Relaxed structures: RuCo2NiSi8

Biaxial strain was applied to RuCo2NiSi8 in the (010) plane. Positive strain is tensile. Indices refer to the conventional cell of the ordered crystal (C2/m). On the hexagonal axes of the simpler crystal in which Ni and Ru aren't told apart, (010) is of the type {11-20}. The atoms and the rest of the lattice relaxed, so that the only stress is the imposed one.

RuCo2NiSi8 (C2/m), unstable to distortion according to a learned potential, relaxed in revPBE (SIESTA):
{"group": "C2/m", "cell": {"a": 12.961, "b": 3.848, "c": 6.73, "beta": 99.71}, "sites": [["Co", "4i", 0.2468, 0, 0.7436], ["Ni", "2d", 0, 0.5, 0.5], ["Ru", "2a", 0, 0, 0], ["Si", "4i", 0.0652, 0, 0.6798], ["Si", "4i", 0.0722, 0.5, 0.2008], ["Si", "4i", 0.1877, 0.5, 0.5621], ["Si", "4i", 0.1945, 0, 0.0645]]}

RuCo2NiSi8 (C2/m), -1% biaxial strain in the (010) plane, relaxed in PBE (VASP):
{"group": "C2/m", "cell": {"a": 12.728, "b": 3.864, "c": 6.616, "beta": 99.71}, "sites": [["Co", "4i", 0.2468, 0, 0.7438], ["Ni", "2d", 0, 0.5, 0.5], ["Ru", "2a", 0, 0, 0], ["Si", "4i", 0.0645, 0, 0.6778], ["Si", "4i", 0.0709, 0.5, 0.1969], ["Si", "4i", 0.1885, 0.5, 0.5641], ["Si", "4i", 0.1952, 0, 0.0669]]}

RuCo2NiSi8 (C2/m), -1% biaxial strain in the (010) plane, relaxed in revPBE (SIESTA):
{"group": "C2/m", "cell": {"a": 12.834, "b": 3.889, "c": 6.662, "beta": 99.71}, "sites": [["Co", "4i", 0.2466, 0, 0.7436], ["Ni", "2d", 0, 0.5, 0.5], ["Ru", "2a", 0, 0, 0], ["Si", "4i", 0.0644, 0, 0.6773], ["Si", "4i", 0.0713, 0.5, 0.1975], ["Si", "4i", 0.1883, 0.5, 0.5639], ["Si", "4i", 0.1954, 0, 0.067]]}

RuCo2NiSi8 (C2/m), -0.5% biaxial strain in the (010) plane, relaxed in PBE (VASP):
{"group": "C2/m", "cell": {"a": 12.793, "b": 3.844, "c": 6.65, "beta": 99.71}, "sites": [["Co", "4i", 0.2469, 0, 0.7438], ["Ni", "2d", 0, 0.5, 0.5], ["Ru", "2a", 0, 0, 0], ["Si", "4i", 0.0649, 0, 0.679], ["Si", "4i", 0.0713, 0.5, 0.1986], ["Si", "4i", 0.1883, 0.5, 0.5633], ["Si", "4i", 0.1948, 0, 0.0657]]}

RuCo2NiSi8 (C2/m), -0.5% biaxial strain in the (010) plane, relaxed in revPBE (SIESTA):
{"group": "C2/m", "cell": {"a": 12.899, "b": 3.868, "c": 6.696, "beta": 99.71}, "sites": [["Co", "4i", 0.2467, 0, 0.7436], ["Ni", "2d", 0, 0.5, 0.5], ["Ru", "2a", 0, 0, 0], ["Si", "4i", 0.0648, 0, 0.6786], ["Si", "4i", 0.0718, 0.5, 0.1992], ["Si", "4i", 0.188, 0.5, 0.563], ["Si", "4i", 0.1949, 0, 0.0657]]}

RuCo2NiSi8 (C2/m), +0.5% biaxial strain in the (010) plane, relaxed in PBE (VASP):
{"group": "C2/m", "cell": {"a": 12.921, "b": 3.803, "c": 6.716, "beta": 99.71}, "sites": [["Co", "4i", 0.2472, 0, 0.7439], ["Ni", "2d", 0, 0.5, 0.5], ["Ru", "2a", 0, 0, 0], ["Si", "4i", 0.0657, 0, 0.6817], ["Si", "4i", 0.0723, 0.5, 0.2018], ["Si", "4i", 0.1877, 0.5, 0.5612], ["Si", "4i", 0.1938, 0, 0.063]]}

RuCo2NiSi8 (C2/m), +0.5% biaxial strain in the (010) plane, relaxed in revPBE (SIESTA):
{"group": "C2/m", "cell": {"a": 13.028, "b": 3.826, "c": 6.763, "beta": 99.71}, "sites": [["Co", "4i", 0.2469, 0, 0.7437], ["Ni", "2d", 0, 0.5, 0.5], ["Ru", "2a", 0, 0, 0], ["Si", "4i", 0.0658, 0, 0.6813], ["Si", "4i", 0.0727, 0.5, 0.2024], ["Si", "4i", 0.1874, 0.5, 0.5611], ["Si", "4i", 0.194, 0, 0.063]]}

RuCo2NiSi8 (C2/m), +1% biaxial strain in the (010) plane, relaxed in PBE (VASP):
{"group": "C2/m", "cell": {"a": 12.986, "b": 3.78, "c": 6.75, "beta": 99.71}, "sites": [["Co", "4i", 0.2473, 0, 0.7439], ["Ni", "2d", 0, 0.5, 0.5], ["Ru", "2a", 0, 0, 0], ["Si", "4i", 0.0663, 0, 0.6832], ["Si", "4i", 0.0727, 0.5, 0.2034], ["Si", "4i", 0.1873, 0.5, 0.5601], ["Si", "4i", 0.1933, 0, 0.0615]]}

RuCo2NiSi8 (C2/m), +1% biaxial strain in the (010) plane, relaxed in revPBE (SIESTA):
{"group": "C2/m", "cell": {"a": 13.093, "b": 3.803, "c": 6.797, "beta": 99.71}, "sites": [["Co", "4i", 0.2471, 0, 0.7438], ["Ni", "2d", 0, 0.5, 0.5], ["Ru", "2a", 0, 0, 0], ["Si", "4i", 0.0664, 0, 0.6828], ["Si", "4i", 0.0731, 0.5, 0.204], ["Si", "4i", 0.187, 0.5, 0.5599], ["Si", "4i", 0.1935, 0, 0.0615]]}

RuCo2NiSi8 (C2/m), +1% biaxial strain in the (010) plane, other dimensions held, relaxed in PBE (VASP):
{"group": "C2/m", "cell": {"a": 12.986, "b": 3.824, "c": 6.75, "beta": 99.71}, "sites": [["Co", "4i", 0.2471, 0, 0.7438], ["Ni", "2d", 0, 0.5, 0.5], ["Ru", "2a", 0, 0, 0], ["Si", "4i", 0.0657, 0, 0.6818], ["Si", "4i", 0.0723, 0.5, 0.2014], ["Si", "4i", 0.1877, 0.5, 0.5613], ["Si", "4i", 0.1938, 0, 0.063]]}

RuCo2NiSi8 (C2/m), +1% biaxial strain in the (010) plane, other dimensions held, relaxed in revPBE (SIESTA):
{"group": "C2/m", "cell": {"a": 13.093, "b": 3.848, "c": 6.797, "beta": 99.71}, "sites": [["Co", "4i", 0.247, 0, 0.7438], ["Ni", "2d", 0, 0.5, 0.5], ["Ru", "2a", 0, 0, 0], ["Si", "4i", 0.0658, 0, 0.6814], ["Si", "4i", 0.0726, 0.5, 0.202], ["Si", "4i", 0.1873, 0.5, 0.561], ["Si", "4i", 0.194, 0, 0.063]]}
